Relaxed structures: TiPtCuAl3

Films of TiPtCuAl3 with (010) faces were cut to different thicknesses. Each has the bulk's composition, and bare surfaces. Indices refer to the conventional cell of the ordered crystal (Amm2). The in-plane lattice was held at the bulk's, and all atoms relaxed.

TiPtCuAl3 (Amm2), relaxed in PBE (CP2K):
{"group": "Amm2", "cell": {"a": 3.934, "b": 3.726, "c": 12.124}, "sites": [["Al", "2a", 0, 0, 0.4943], ["Al", "2b", 0.5, 0, 0.3367], ["Al", "2b", 0.5, 0, 0.6653], ["Cu", "2a", 0, 0, 0.8353], ["Pt", "2b", 0.5, 0, 0.0007], ["Ti", "2a", 0, 0, 0.1677]]}

The (010) surface of TiPtCuAl3 (Amm2), 3.7 Å film, relaxed in PBEsol (VASP):
12
Lattice="11.9933 0 0 0 3.8957 0 0 0 14.8434" pbc="T T F"
Al 0.407 0 5.726
Al 2.283 1.948 6.055
Al 9.332 1.948 6.384
Ti 4.343 0 6.871
Pt 11.768 1.948 7.036
Cu 7.846 0 7.072
Cu 1.849 0 7.772
Pt 5.771 1.948 7.808
Ti 10.34 0 7.972
Al 3.336 1.948 8.459
Al 8.28 1.948 8.789
Al 6.404 0 9.117

The (010) surface of TiPtCuAl3 (Amm2), 3.7 Å film, relaxed in PBE (CP2K):
12
Lattice="12.1234 0 0 0 3.9348 0 0 0 14.8434" pbc="T T F"
Al 0.491 0 5.715
Al 2.311 1.967 6.087
Al 9.425 1.967 6.319
Ti 4.362 0 6.904
Cu 7.918 0 6.985
Pt 11.863 1.967 6.987
Cu 1.856 0 7.858
Ti 10.424 0 7.939
Pt 5.801 1.967 7.857
Al 3.363 1.967 8.525
Al 8.373 1.967 8.757
Al 6.553 0 9.129

The (010) surface of TiPtCuAl3 (Amm2), 5.5 Å film, relaxed in PBEsol (VASP):
18
Lattice="11.9933 0 0 0 3.8957 0 0 0 16.6868" pbc="T T F"
Ti 4.066 0 6.368
Al 9.866 1.948 6.522
Al 2.014 1.948 6.559
Al 0.156 0 6.663
Cu 7.943 0 6.669
Pt 5.897 1.948 6.711
Cu 2.188 0 8.343
Al 5.996 0 8.343
Ti 9.938 0 8.343
Pt 0.014 1.948 8.343
Al 3.995 1.948 8.343
Al 7.93 1.948 8.343
Al 0.156 0 10.024
Cu 7.943 0 10.018
Pt 5.897 1.948 9.976
Al 2.014 1.948 10.128
Al 9.866 1.948 10.165
Ti 4.066 0 10.319

The (010) surface of TiPtCuAl3 (Amm2), 5.5 Å film, relaxed in PBE (CP2K):
18
Lattice="12.1234 0 0 0 3.9348 0 0 0 16.6868" pbc="T T F"
Ti 4.101 0 6.342
Al 2.032 1.967 6.546
Al 9.969 1.967 6.499
Al 0.165 0 6.648
Cu 8.049 0 6.622
Pt 5.949 1.967 6.693
Cu 2.229 0 8.343
Al 6.063 0 8.343
Ti 10.052 0 8.343
Pt 0.003 1.967 8.343
Al 4.037 1.967 8.343
Al 8.012 1.967 8.343
Al 0.165 0 10.039
Pt 5.949 1.967 9.994
Cu 8.049 0 10.065
Al 2.032 1.967 10.141
Al 9.969 1.967 10.187
Ti 4.101 0 10.345

The (010) surface of TiPtCuAl3 (Amm2), 7.4 Å film, relaxed in PBEsol (VASP):
24
Lattice="11.9933 0 0 0 3.8957 0 0 0 18.5302" pbc="T T F"
Al 9.591 1.948 6.412
Al 0.187 0 6.543
Ti 4.179 0 6.474
Al 2.126 1.948 6.569
Cu 7.844 0 6.703
Pt 5.976 1.948 6.811
Ti 9.929 0 8.183
Pt 11.976 1.948 8.178
Cu 2.133 0 8.294
Al 4.075 1.948 8.442
Al 7.91 1.948 8.526
Al 6.034 0 8.554
Al 0.037 0 9.976
Al 1.913 1.948 10.004
Al 10.072 1.948 10.088
Cu 8.13 0 10.236
Ti 3.932 0 10.347
Pt 5.98 1.948 10.352
Pt 11.972 1.948 11.719
Cu 1.847 0 11.828
Al 6.184 0 11.987
Al 8.122 1.948 11.961
Ti 10.176 0 12.056
Al 3.595 1.948 12.118

The (010) surface of TiPtCuAl3 (Amm2), 7.4 Å film, relaxed in PBE (CP2K):
24
Lattice="12.1234 0 0 0 3.9348 0 0 0 18.5302" pbc="T T F"
Ti 4.184 0 6.45
Al 9.719 1.967 6.363
Al 0.229 0 6.531
Cu 7.934 0 6.618
Al 2.14 1.967 6.566
Pt 6.005 1.967 6.789
Ti 10.056 0 8.144
Pt 12.108 1.967 8.189
Cu 2.172 0 8.339
Al 6.094 0 8.526
Al 4.104 1.967 8.45
Al 7.995 1.967 8.471
Al 0.033 0 10.004
Al 1.934 1.967 10.059
Al 10.165 1.967 10.08
Cu 8.233 0 10.191
Pt 6.047 1.967 10.342
Ti 3.995 0 10.386
Pt 12.066 1.967 11.741
Cu 1.872 0 11.913
Al 6.291 0 11.999
Al 8.201 1.967 11.964
Ti 10.245 0 12.081
Al 3.657 1.967 12.168
